Relaxed structures: TiAgB

Biaxial strain was applied to TiAgB in the (100) plane. Positive strain is tensile. Indices refer to the conventional cell of the ordered crystal (Cmcm). The atoms and the rest of the lattice relaxed, so that the only stress is the imposed one.

TiAgB (Cmcm), relaxed in TM (VASP):
{"group": "Cmcm", "cell": {"a": 3.317, "b": 14.662, "c": 3.059}, "sites": [["Ag", "4c", 0, 0.3039, 0.75], ["B", "4c", 0, 0.4701, 0.75], ["Ti", "4c", 0, 0.081, 0.75]]}

TiAgB (Cmcm), relaxed in HSE06 (our DFT code):
{"group": "Cmcm", "cell": {"a": 3.306, "b": 15.027, "c": 3.046}, "sites": [["Ag", "4c", 0, 0.3053, 0.25], ["B", "4c", 0, 0.4706, 0.25], ["Ti", "4c", 0, 0.0778, 0.25]]}

TiAgB (Cmcm), -2.4% biaxial strain in the (100) plane, relaxed in r2SCAN (our DFT code):
{"group": "Cmcm", "cell": {"a": 3.417, "b": 14.423, "c": 2.986}, "sites": [["Ag", "4c", 0, 0.3032, 0.75], ["B", "4c", 0, 0.4699, 0.75], ["Ti", "4c", 0, 0.081, 0.75]]}

TiAgB (Cmcm), -2.4% biaxial strain in the (100) plane, relaxed in PBEsol (our DFT code):
{"group": "Cmcm", "cell": {"a": 3.389, "b": 14.232, "c": 2.982}, "sites": [["Ag", "4c", 0, 0.3033, 0.25], ["B", "4c", 0, 0.4694, 0.25], ["Ti", "4c", 0, 0.0819, 0.25]]}

TiAgB (Cmcm), -2.4% biaxial strain in the (100) plane, relaxed in TM (VASP):
{"group": "Cmcm", "cell": {"a": 3.396, "b": 14.307, "c": 2.986}, "sites": [["Ag", "4c", 0, 0.303, 0.75], ["B", "4c", 0, 0.4694, 0.75], ["Ti", "4c", 0, 0.0818, 0.75]]}

TiAgB (Cmcm), -1.2% biaxial strain in the (100) plane, relaxed in r2SCAN (our DFT code):
{"group": "Cmcm", "cell": {"a": 3.379, "b": 14.6, "c": 3.023}, "sites": [["Ag", "4c", 0, 0.3037, 0.75], ["B", "4c", 0, 0.4703, 0.75], ["Ti", "4c", 0, 0.0806, 0.75]]}

TiAgB (Cmcm), -1.2% biaxial strain in the (100) plane, relaxed in PBEsol (our DFT code):
{"group": "Cmcm", "cell": {"a": 3.35, "b": 14.407, "c": 3.019}, "sites": [["Ag", "4c", 0, 0.3038, 0.75], ["B", "4c", 0, 0.4698, 0.75], ["Ti", "4c", 0, 0.0815, 0.75]]}

TiAgB (Cmcm), -1.2% biaxial strain in the (100) plane, relaxed in TM (VASP):
{"group": "Cmcm", "cell": {"a": 3.357, "b": 14.483, "c": 3.023}, "sites": [["Ag", "4c", 0, 0.3035, 0.75], ["B", "4c", 0, 0.4698, 0.75], ["Ti", "4c", 0, 0.0815, 0.75]]}

TiAgB (Cmcm), +1.2% biaxial strain in the (100) plane, relaxed in r2SCAN (our DFT code):
{"group": "Cmcm", "cell": {"a": 3.301, "b": 14.955, "c": 3.096}, "sites": [["Ag", "4c", 0, 0.3045, 0.75], ["B", "4c", 0, 0.471, 0.75], ["Ti", "4c", 0, 0.0796, 0.75]]}

TiAgB (Cmcm), +1.2% biaxial strain in the (100) plane, relaxed in PBEsol (our DFT code):
{"group": "Cmcm", "cell": {"a": 3.27, "b": 14.757, "c": 3.092}, "sites": [["Ag", "4c", 0, 0.3047, 0.75], ["B", "4c", 0, 0.4705, 0.75], ["Ti", "4c", 0, 0.0806, 0.75]]}

TiAgB (Cmcm), +1.2% biaxial strain in the (100) plane, relaxed in TM (VASP):
{"group": "Cmcm", "cell": {"a": 3.277, "b": 14.834, "c": 3.096}, "sites": [["Ag", "4c", 0, 0.3043, 0.75], ["B", "4c", 0, 0.4705, 0.75], ["Ti", "4c", 0, 0.0806, 0.75]]}

TiAgB (Cmcm), +2.4% biaxial strain in the (100) plane, relaxed in r2SCAN (our DFT code):
{"group": "Cmcm", "cell": {"a": 3.261, "b": 15.132, "c": 3.133}, "sites": [["Ag", "4c", 0, 0.3049, 0.25], ["B", "4c", 0, 0.4714, 0.25], ["Ti", "4c", 0, 0.0792, 0.25]]}

TiAgB (Cmcm), +2.4% biaxial strain in the (100) plane, relaxed in PBEsol (our DFT code):
{"group": "Cmcm", "cell": {"a": 3.232, "b": 14.932, "c": 3.129}, "sites": [["Ag", "4c", 0, 0.305, 0.75], ["B", "4c", 0, 0.4709, 0.75], ["Ti", "4c", 0, 0.0802, 0.75]]}

TiAgB (Cmcm), +2.4% biaxial strain in the (100) plane, relaxed in TM (VASP):
{"group": "Cmcm", "cell": {"a": 3.241, "b": 15.01, "c": 3.133}, "sites": [["Ag", "4c", 0, 0.3047, 0.75], ["B", "4c", 0, 0.4708, 0.75], ["Ti", "4c", 0, 0.08, 0.75]]}

TiAgB (Cmcm), +2.4% biaxial strain in the (100) plane, relaxed in HSE06 (our DFT code):
{"group": "Cmcm", "cell": {"a": 3.248, "b": 15.39, "c": 3.119}, "sites": [["Ag", "4c", 0, 0.306, 0.75], ["B", "4c", 0, 0.4715, 0.75], ["Ti", "4c", 0, 0.0768, 0.75]]}

TiAgB (Cmcm), +2.4% biaxial strain in the (100) plane, other dimensions held, relaxed in r2SCAN (our DFT code):
{"group": "Cmcm", "cell": {"a": 3.341, "b": 15.132, "c": 3.133}, "sites": [["Ag", "4c", 0, 0.3048, 0.75], ["B", "4c", 0, 0.4714, 0.75], ["Ti", "4c", 0, 0.0787, 0.75]]}

TiAgB (Cmcm), +2.4% biaxial strain in the (100) plane, other dimensions held, relaxed in PBEsol (our DFT code):
{"group": "Cmcm", "cell": {"a": 3.31, "b": 14.932, "c": 3.129}, "sites": [["Ag", "4c", 0, 0.305, 0.25], ["B", "4c", 0, 0.4708, 0.25], ["Ti", "4c", 0, 0.0798, 0.25]]}

TiAgB (Cmcm), +2.4% biaxial strain in the (100) plane, other dimensions held, relaxed in TM (VASP):
{"group": "Cmcm", "cell": {"a": 3.317, "b": 15.01, "c": 3.133}, "sites": [["Ag", "4c", 0, 0.3046, 0.75], ["B", "4c", 0, 0.4708, 0.75], ["Ti", "4c", 0, 0.0797, 0.75]]}
